Relaxed structures: Ti3AgAl4

The amount of W in Ti3AgAl4 was varied, by putting it in place of one Ti atom (next to 8 Al and 4 Ti) in cells of 32 and 16 atoms. In each cell the atoms and the lattice relaxed.

Ti3AgAl4 (P2/m), relaxed in r2SCAN+SOC:
{"group": "P2/m", "cell": {"a": 4.926, "b": 2.832, "c": 9.441, "beta": 100.79}, "sites": [["Ag", "1d", 0.5, 0, 0], ["Al", "1b", 0, 0.5, 0], ["Al", "1h", 0.5, 0.5, 0.5], ["Al", "2n", 0.2586, 0.5, 0.75], ["Ti", "1c", 0, 0, 0.5], ["Ti", "2m", 0.238, 0, 0.2557]]}

Ti3AgAl4 (P2/m), relaxed in HSE06:
{"group": "P2/m", "cell": {"a": 4.91, "b": 2.852, "c": 9.44, "beta": 101.0}, "sites": [["Ag", "1d", 0.5, 0, 0], ["Al", "1b", 0, 0.5, 0], ["Al", "1h", 0.5, 0.5, 0.5], ["Al", "2n", 0.2633, 0.5, 0.7479], ["Ti", "1c", 0, 0, 0.5], ["Ti", "2m", 0.2314, 0, 0.2561]]}

Ti3AgAl4 (P2/m), relaxed in HISS:
{"group": "P2/m", "cell": {"a": 4.91, "b": 2.842, "c": 9.419, "beta": 100.8}, "sites": [["Ag", "1d", 0.5, 0, 0], ["Al", "1b", 0, 0.5, 0], ["Al", "1h", 0.5, 0.5, 0.5], ["Al", "2n", 0.2633, 0.5, 0.7476], ["Ti", "1c", 0, 0, 0.5], ["Ti", "2m", 0.2308, 0, 0.2564]]}

W substituting for Ti (next to 8 Al and 4 Ti) in Ti3AgAl4 (P2/m), 8.33% W, relaxed in r2SCAN:
{"group": "C2/m", "cell": {"a": 9.845, "b": 11.304, "c": 9.813, "beta": 109.36}, "sites": [["Ag", "2a", 0, 0, 0], ["Ag", "2b", 0, 0.5, 0], ["Ag", "4g", 0, 0.2503, 0], ["Al", "8j", 0.0061, 0.3745, 0.2517], ["Al", "8j", 0.0062, 0.1243, 0.2521], ["Al", "8j", 0.2491, 0.1243, 0.4985], ["Al", "8j", 0.2496, 0.1249, 0.9992], ["Ti", "2d", 0, 0.5, 0.5], ["Ti", "4h", 0, 0.247, 0.5], ["Ti", "4i", 0.2386, 0, 0.7405], ["Ti", "4i", 0.2405, 0.5, 0.745], ["Ti", "8j", 0.2403, 0.2506, 0.7435], ["W", "2c", 0, 0, 0.5]]}

W substituting for Ti (next to 8 Al and 4 Ti) in Ti3AgAl4 (P2/m), 8.33% W, relaxed in PBEsol:
{"group": "C2/m", "cell": {"a": 9.801, "b": 11.241, "c": 9.757, "beta": 109.42}, "sites": [["Ag", "2a", 0, 0, 0], ["Ag", "2b", 0, 0.5, 0], ["Ag", "4g", 0, 0.2503, 0], ["Al", "8j", 0.0062, 0.3746, 0.2511], ["Al", "8j", 0.0063, 0.1244, 0.2516], ["Al", "8j", 0.2491, 0.1244, 0.4987], ["Al", "8j", 0.2496, 0.125, 0.9992], ["Ti", "2d", 0, 0.5, 0.5], ["Ti", "4h", 0, 0.2472, 0.5], ["Ti", "4i", 0.2379, 0, 0.74], ["Ti", "4i", 0.2399, 0.5, 0.7447], ["Ti", "8j", 0.2401, 0.2508, 0.7431], ["W", "2c", 0, 0, 0.5]]}

W substituting for Ti (next to 8 Al and 4 Ti) in Ti3AgAl4 (P2/m), 8.33% W, relaxed in r2SCAN+SOC:
{"group": "C2/m", "cell": {"a": 9.85, "b": 11.295, "c": 9.813, "beta": 109.4}, "sites": [["Ag", "2a", 0, 0, 0], ["Ag", "2b", 0, 0.5, 0], ["Ag", "4g", 0, 0.2503, 0], ["Al", "8j", 0.006, 0.3745, 0.2517], ["Al", "8j", 0.0062, 0.1243, 0.2521], ["Al", "8j", 0.249, 0.1243, 0.4985], ["Al", "8j", 0.2496, 0.1249, 0.9992], ["Ti", "2d", 0, 0.5, 0.5], ["Ti", "4h", 0, 0.247, 0.5], ["Ti", "4i", 0.2384, 0, 0.7405], ["Ti", "4i", 0.2405, 0.5, 0.7451], ["Ti", "8j", 0.2403, 0.2506, 0.7436], ["W", "2c", 0, 0, 0.5]]}

W substituting for Ti (next to 8 Al and 4 Ti) in Ti3AgAl4 (P2/m), 8.33% W, relaxed in HSE06:
{"group": "C2/m", "cell": {"a": 9.844, "b": 11.306, "c": 9.836, "beta": 109.38}, "sites": [["Ag", "2a", 0, 0, 0], ["Ag", "2b", 0, 0.5, 0], ["Ag", "4g", 0, 0.2508, 0], ["Al", "8j", 0.0065, 0.3743, 0.2538], ["Al", "8j", 0.0067, 0.1242, 0.2533], ["Al", "8j", 0.2493, 0.1241, 0.4983], ["Al", "8j", 0.2494, 0.125, 0.9993], ["Ti", "2d", 0, 0.5, 0.5], ["Ti", "4h", 0, 0.2467, 0.5], ["Ti", "4i", 0.2389, 0, 0.7406], ["Ti", "4i", 0.24, 0.5, 0.7451], ["Ti", "8j", 0.2393, 0.2501, 0.7431], ["W", "2c", 0, 0, 0.5]]}

W substituting for Ti (next to 8 Al and 4 Ti) in Ti3AgAl4 (P2/m), 8.33% W, relaxed in HISS:
{"group": "C2/m", "cell": {"a": 9.843, "b": 11.262, "c": 9.841, "beta": 109.59}, "sites": [["Ag", "2a", 0, 0, 0], ["Ag", "2b", 0, 0.5, 0], ["Ag", "4g", 0, 0.2509, 0], ["Al", "8j", 0.0059, 0.3743, 0.2541], ["Al", "8j", 0.0061, 0.1241, 0.2537], ["Al", "8j", 0.2491, 0.124, 0.4982], ["Al", "8j", 0.2494, 0.1251, 0.9992], ["Ti", "2d", 0, 0.5, 0.5], ["Ti", "4h", 0, 0.2468, 0.5], ["Ti", "4i", 0.2394, 0, 0.7408], ["Ti", "4i", 0.2401, 0.5, 0.7453], ["Ti", "8j", 0.2398, 0.25, 0.7432], ["W", "2c", 0, 0, 0.5]]}

W substituting for Ti (next to 8 Al and 4 Ti) in Ti3AgAl4 (P2/m), 16.7% W, relaxed in r2SCAN:
16
Lattice="0 5.6364 0 4.9173 2.8182 0.0029 -3.2822 0 -9.2399" pbc="T T T"
Al -0.066 1.413 -6.899
Al -0.066 4.224 -6.899
Ti 2.381 5.636 -6.871
Ti 2.37 2.818 -6.843
Al -1.641 1.409 -4.62
W 0.818 2.818 -4.618
Al -1.641 4.227 -4.62
Ti 0.818 5.636 -4.618
Ti -0.735 2.818 -2.394
Ti -0.746 5.636 -2.366
Al 1.701 4.224 -2.338
Al 1.701 7.049 -2.338
Al 0 1.409 0
Ag 2.459 2.818 0.001
Al 0 4.227 0
Ag 2.459 5.636 0.001

W substituting for Ti (next to 8 Al and 4 Ti) in Ti3AgAl4 (P2/m), 16.7% W, relaxed in PBEsol:
16
Lattice="0 5.6075 0 4.8981 2.8037 0.004 -3.2715 0 -9.1822" pbc="T T T"
Al -0.075 1.406 -6.863
Al -0.075 4.202 -6.863
Ti 2.352 2.804 -6.794
Ti 2.36 5.607 -6.824
Al -1.636 1.402 -4.591
W 0.813 2.804 -4.589
Al -1.636 4.206 -4.591
Ti 0.813 5.607 -4.589
Ti -0.726 2.804 -2.384
Ti -0.734 5.607 -2.354
Al 1.701 4.202 -2.315
Al 1.701 7.013 -2.315
Al 0 1.402 0
Ag 2.449 2.804 0.002
Al 0 4.206 0
Ag 2.449 5.607 0.002

W substituting for Ti (next to 8 Al and 4 Ti) in Ti3AgAl4 (P2/m), 16.7% W, relaxed in r2SCAN+SOC:
16
Lattice="0 5.629 0 4.9222 2.8145 0.0078 -3.2947 0 -9.2441" pbc="T T T"
Al -0.071 1.411 -6.9
Al -0.071 4.218 -6.9
Ti 2.377 5.629 -6.869
Ti 2.367 2.814 -6.84
Al -1.647 1.407 -4.622
W 0.814 2.814 -4.618
Al -1.647 4.222 -4.622
Ti 0.814 5.629 -4.618
Ti -0.739 2.814 -2.396
Ti -0.749 5.629 -2.367
Al 1.698 4.218 -2.336
Al 1.698 7.04 -2.336
Al 0 1.407 0
Ag 2.461 2.814 0.004
Al 0 4.222 0
Ag 2.461 5.629 0.004

W substituting for Ti (next to 8 Al and 4 Ti) in Ti3AgAl4 (P2/m), 16.7% W, relaxed in HSE06:
16
Lattice="0 5.639 0 4.9125 2.8195 0.0034 -3.28 0 -9.2652" pbc="T T T"
Al -0.062 1.414 -6.9
Ti 2.372 2.82 -6.861
Al -0.062 4.225 -6.9
Ti 2.378 5.639 -6.887
Al -1.64 1.41 -4.633
W 0.816 2.82 -4.631
Al -1.64 4.229 -4.633
Ti 0.816 5.639 -4.631
Ti -0.739 2.82 -2.401
Al 1.695 4.225 -2.362
Ti -0.745 5.639 -2.375
Al 1.695 7.053 -2.362
Al 0 1.41 0
Ag 2.456 2.82 0.002
Al 0 4.229 0
Ag 2.456 5.639 0.002

W substituting for Ti (next to 8 Al and 4 Ti) in Ti3AgAl4 (P2/m), 16.7% W, relaxed in HISS:
16
Lattice="0 5.6174 0 4.9099 2.8087 0.009 -3.2888 0 -9.2584" pbc="T T T"
Al -0.062 1.409 -6.887
Ti 2.369 2.809 -6.855
Al -0.062 4.208 -6.887
Ti 2.371 5.617 -6.876
Al -1.644 1.404 -4.629
W 0.811 2.809 -4.625
Al -1.644 4.213 -4.629
Ti 0.811 5.617 -4.625
Ti -0.748 2.809 -2.394
Al 1.683 4.208 -2.363
Ti -0.75 5.617 -2.374
Al 1.683 7.027 -2.363
Al 0 1.404 0
Ag 2.455 2.809 0.004
Al 0 4.213 0
Ag 2.455 5.617 0.004
